Relaxed structures: Nb3Pt

In Nb3Pt, one Pt atom in 8 was replaced by Be, Ca or Rh. All runs used one cell of 32 atoms, in which the atoms and the lattice relaxed.

Be substituting for Pt in Nb3Pt (Pm-3n), 1 in 8, relaxed in r2SCAN:
{"group": "Im-3", "cell": {"a": 10.315}, "sites": [["Be", "2a", 0, 0, 0], ["Nb", "24g", 0, 0.2418, 0.1262], ["Nb", "24g", 0, 0.2525, 0.3758], ["Pt", "6b", 0, 0, 0.5], ["Pt", "8c", 0.25, 0.25, 0.25]]}

Be substituting for Pt in Nb3Pt (Pm-3n), 1 in 8, relaxed in PBEsol:
{"group": "Im-3", "cell": {"a": 10.237}, "sites": [["Be", "2a", 0, 0, 0], ["Nb", "24g", 0, 0.2427, 0.1259], ["Nb", "24g", 0, 0.2524, 0.3755], ["Pt", "6b", 0, 0, 0.5], ["Pt", "8c", 0.25, 0.25, 0.25]]}

Be substituting for Pt in Nb3Pt (Pm-3n), 1 in 8, relaxed in r2SCAN+SOC:
{"group": "Im-3", "cell": {"a": 10.313}, "sites": [["Be", "2a", 0, 0, 0], ["Nb", "24g", 0, 0.2421, 0.1261], ["Nb", "24g", 0, 0.2524, 0.3758], ["Pt", "6b", 0, 0, 0.5], ["Pt", "8c", 0.25, 0.25, 0.25]]}

Be substituting for Pt in Nb3Pt (Pm-3n), 1 in 8, relaxed in HSE06:
{"group": "Im-3", "cell": {"a": 10.276}, "sites": [["Be", "2a", 0, 0, 0], ["Nb", "24g", 0, 0.2403, 0.1267], ["Nb", "24g", 0, 0.2525, 0.3763], ["Pt", "6b", 0, 0, 0.5], ["Pt", "8c", 0.25, 0.25, 0.25]]}

Be substituting for Pt in Nb3Pt (Pm-3n), 1 in 8, relaxed in HISS:
{"group": "Im-3", "cell": {"a": 10.268}, "sites": [["Be", "2a", 0, 0, 0], ["Nb", "24g", 0, 0.2398, 0.127], ["Nb", "24g", 0, 0.2517, 0.3772], ["Pt", "6b", 0, 0, 0.5], ["Pt", "8c", 0.25, 0.25, 0.25]]}

Ca substituting for Pt in Nb3Pt (Pm-3n), 1 in 8, relaxed in r2SCAN:
{"group": "Im-3", "cell": {"a": 10.406}, "sites": [["Ca", "2a", 0, 0, 0], ["Nb", "24g", 0, 0.2514, 0.3761], ["Nb", "24g", 0, 0.2562, 0.1295], ["Pt", "6b", 0, 0, 0.5], ["Pt", "8c", 0.25, 0.25, 0.25]]}

Ca substituting for Pt in Nb3Pt (Pm-3n), 1 in 8, relaxed in PBEsol:
{"group": "Im-3", "cell": {"a": 10.325}, "sites": [["Ca", "2a", 0, 0, 0], ["Nb", "24g", 0, 0.2509, 0.3757], ["Nb", "24g", 0, 0.2569, 0.1291], ["Pt", "6b", 0, 0, 0.5], ["Pt", "8c", 0.25, 0.25, 0.25]]}

Ca substituting for Pt in Nb3Pt (Pm-3n), 1 in 8, relaxed in r2SCAN+SOC:
{"group": "Im-3", "cell": {"a": 10.403}, "sites": [["Ca", "2a", 0, 0, 0], ["Nb", "24g", 0, 0.2515, 0.3762], ["Nb", "24g", 0, 0.2561, 0.1294], ["Pt", "6b", 0, 0, 0.5], ["Pt", "8c", 0.25, 0.25, 0.25]]}

Ca substituting for Pt in Nb3Pt (Pm-3n), 1 in 8, relaxed in HSE06:
{"group": "Im-3", "cell": {"a": 10.368}, "sites": [["Ca", "2a", 0, 0, 0], ["Nb", "24g", 0, 0.252, 0.3768], ["Nb", "24g", 0, 0.2548, 0.1297], ["Pt", "6b", 0, 0, 0.5], ["Pt", "8c", 0.25, 0.25, 0.25]]}

Ca substituting for Pt in Nb3Pt (Pm-3n), 1 in 8, relaxed in HISS:
{"group": "Im-3", "cell": {"a": 10.356}, "sites": [["Ca", "2a", 0, 0, 0], ["Nb", "24g", 0, 0.2521, 0.3775], ["Nb", "24g", 0, 0.2533, 0.1302], ["Pt", "6b", 0, 0, 0.5], ["Pt", "8c", 0.25, 0.25, 0.25]]}

Rh substituting for Pt in Nb3Pt (Pm-3n), 1 in 8, relaxed in r2SCAN:
{"group": "Im-3", "cell": {"a": 10.337}, "sites": [["Nb", "24g", 0, 0.2489, 0.1245], ["Nb", "24g", 0, 0.25, 0.3749], ["Pt", "6b", 0, 0, 0.5], ["Pt", "8c", 0.25, 0.25, 0.25], ["Rh", "2a", 0, 0, 0]]}

Rh substituting for Pt in Nb3Pt (Pm-3n), 1 in 8, relaxed in PBEsol:
{"group": "Im-3", "cell": {"a": 10.259}, "sites": [["Nb", "24g", 0, 0.249, 0.1245], ["Nb", "24g", 0, 0.25, 0.3749], ["Pt", "6b", 0, 0, 0.5], ["Pt", "8c", 0.25, 0.25, 0.25], ["Rh", "2a", 0, 0, 0]]}

Rh substituting for Pt in Nb3Pt (Pm-3n), 1 in 8, relaxed in r2SCAN+SOC:
{"group": "Im-3", "cell": {"a": 10.334}, "sites": [["Nb", "24g", 0, 0.2491, 0.1246], ["Nb", "24g", 0, 0.25, 0.3749], ["Pt", "6b", 0, 0, 0.5], ["Pt", "8c", 0.25, 0.25, 0.25], ["Rh", "2a", 0, 0, 0]]}

Rh substituting for Pt in Nb3Pt (Pm-3n), 1 in 8, relaxed in HSE06:
{"group": "Im-3", "cell": {"a": 10.298}, "sites": [["Nb", "24g", 0, 0.2489, 0.1245], ["Nb", "24g", 0, 0.25, 0.3747], ["Pt", "6b", 0, 0, 0.5], ["Pt", "8c", 0.25, 0.25, 0.25], ["Rh", "2a", 0, 0, 0]]}

Rh substituting for Pt in Nb3Pt (Pm-3n), 1 in 8, relaxed in HISS:
{"group": "Im-3", "cell": {"a": 10.288}, "sites": [["Nb", "24g", 0, 0.2489, 0.1245], ["Nb", "24g", 0, 0.25, 0.3747], ["Pt", "6b", 0, 0, 0.5], ["Pt", "8c", 0.25, 0.25, 0.25], ["Rh", "2a", 0, 0, 0]]}
